LuHf2In5 (Cmmm)

LuHf2In5 was derived from Sc3In5 (Cmmm) by replacing Sc by Lu, then replacing 66.7% of the Lu by Hf in an ordered pattern.

Our DFT code relaxed the cell in r2SCAN, with our DFT code's soft PAW datasets, plane waves to 500 eV, Gaussian smearing of 0.1 eV. A copy was also relaxed with the hybrid HSE06 (our DFT code), PBEsol (our DFT code) and the hybrid HSE12+SOC (our DFT code).

Computing times, on virtual CPUs of a shared AMD EPYC server
Method | k-points | One run
r2SCAN (our DFT code) | 6×6×8 | 80 s on 1 CPU
r2SCAN (VASP) | 6×6×8 | not given
PBEsol (our DFT code) | 6×6×8 | 67 s on 1 CPU
r2SCAN+SOC (our DFT code) | 6×6×8 | 92 s on 4 CPUs
OFR2 (VASP) | 6×6×8 | not given
HSE06 (our DFT code) | 5×5×7 | 48 s on 6 CPUs
HSE12+SOC (our DFT code) | 5×5×7 | 4.1 min on 16 CPUs
One run is the wall time to compute the 8-atom cell from scratch, at fixed geometry with those k-points, plus any analysis of its bands, orbitals and charges, which differs between methods.

HSE06 tends to make a metal's bands too wide and its moments too large, so a GGA is often nearer to measurement. HSE12+SOC tends to make a metal's bands too wide and its moments too large, so a GGA is often nearer to measurement. HSE12 is a refit of the screened hybrid HSE06, with more exact exchange. The density of states is a broadened average over interpolated bands, and can be 20% or more from the value at the Fermi level itself.

Property | r2SCAN | HSE06 | PBEsol | HSE12+SOC
Formation energy (eV/atom) | −0.223 | −0.199 | −0.198 | n/a
Volume per atom (Å³) | 22.46 | 22.69 | 21.89 | 22.56
Bulk modulus (GPa) | n/a | n/a | 85 | n/a
Density of states within 0.4 eV of E_F (states/eV per atom) | 0.56 | 0.49 | 0.61 | 0.46
Shear modulus (GPa) | n/a | n/a | 39 | n/a
Debye temperature from elasticity (K) | n/a | n/a | 230 | n/a

It has no band gap in r2SCAN, and the states at the Fermi level are mainly Hf d and Lu d. It has none in HSE06 or HSE12+SOC either.

At 0 K, PBEsol finds no imaginary vibration at the zone centre. Its r2SCAN energy of mixing from Lu3In5 and Hf3In5 in the Cmmm structure is +67 meV/atom.

The crystal is orthorhombic (Cmmm). Its primitive cell in fractional coordinates:
a, b, c = 6.382, 6.382, 4.411 Å; α, β, γ = 90°, 90°, 89°
Lu 0 0 0
Hf 0.7316 0.2684 0.5
Hf 0.2684 0.7316 0.5
In 0.5 0.5 0
In 0 0.5 0
In 0.5 0 0
In 0.2354 0.2354 0.5
In 0.7646 0.7646 0.5